LiCuFeF4 (P4122)

The starting structure is that of Li2VF4 (P4122), with V replaced by Fe, and the Li on one of its sites replaced by Cu.

VASP relaxed the atoms and the lattice in PBE+U, with PBE PAW potentials (Li_sv, F, Fe_pv, Cu), a 520 eV cutoff, Gaussian smearing of 0.05 eV, U = 5.3 eV on Fe d and 4×4×3 k-points along the computed cell's own vectors. r2SCAN was run once at that geometry, with no U, from the same starting spins. The spins are collinear and spin–orbit coupling is left out, so no moment has an orbital part. An atom's moment is the part within a sphere round it, so the atoms' moments needn't add up to the cell's. In a test, such moments on V to Ni lay typically 0.2 to 0.4 μB from measured ordered moments. In a test, a search of spin orders like the one below ended with antiparallel spins for three in four known antiferromagnets, and with parallel ones for seven in eight ferromagnets.

Computing times, on virtual CPUs of a shared server
Method | k-points | Work | Runs | Total CPU time
PBE+U (VASP) | 4×4×3 | 1 cell of 28 atoms, relaxed | 6 | 21 h
r2SCAN (VASP) | 4×4×3 | 1 cell of 28 atoms, fixed geometry | 1 | 2.3 h
A total includes any relaxation, mostly from another method's geometry, and further runs for band edges, spin states, other properties or references, whose cells and meshes can differ.

The atoms moved far, or the cell changed much in shape, as it relaxed. So its bonds may not be those of the starting structure. The PBE+U formation energy is against the pure elements, each relaxed by the same method but with no U on Fe. It includes the fitted corrections of Wang et al. (2021) that the Materials Project uses: −0.462 eV for each F and −2.256 eV for each Fe. In a test on known compounds, such values lay typically 0.05 eV per atom from measured enthalpies, and over 0.18 in one case of ten. It doesn't show whether the crystal is stable against other compounds.

The crystal is tetragonal, P4122 (No. 91), with a = 6.508 Å, c = 8.748 Å. These and the sites are of the conventional cell, and the computed one has 28 atoms.

Element | Site | Position | Spin moment in PBE+U (μB) | Spin moment in r2SCAN (μB)
Li | 4b | 1/2, 0.1922, 0 | 0.00 | 0.00
F | 8d | 0.7519, 0.0414, 0.0113 | 0.04 | 0.07
F | 8d | 0.5250, 0.2276, 0.2298 | 0.02 | 0.03
Fe | 4a | 0, 0.2407, 0 | 3.78 | 3.71
Cu | 4c | 0.3592, 0.3592, 0.3750 | 0.01 | 0.01

Net spin moment of the 28-atom cell: PBE+U gives 16.00 μB, r2SCAN gives 16.00 μB
Formation energy: PBE+U gives −2.327 eV/atom
Volume: PBE+U gives 13.23 Å³ per atom

In PBE+U the state given has parallel spins, and a gap at the computed k-points. Its spins started with sizes of 5 μB on Fe and 1 μB on Cu. The crystal was first relaxed from a start with parallel spins, and two other patterns of signs were then tried at that geometry. The first state is the one given. The nearest other had antiparallel spins that cancel, and lay 2 meV per atom of Fe above it. So small a difference leaves the true order open. The relaxation kept the symmetry of the atoms and their starting spins. Any distortions of under 0.02 Å were then averaged out.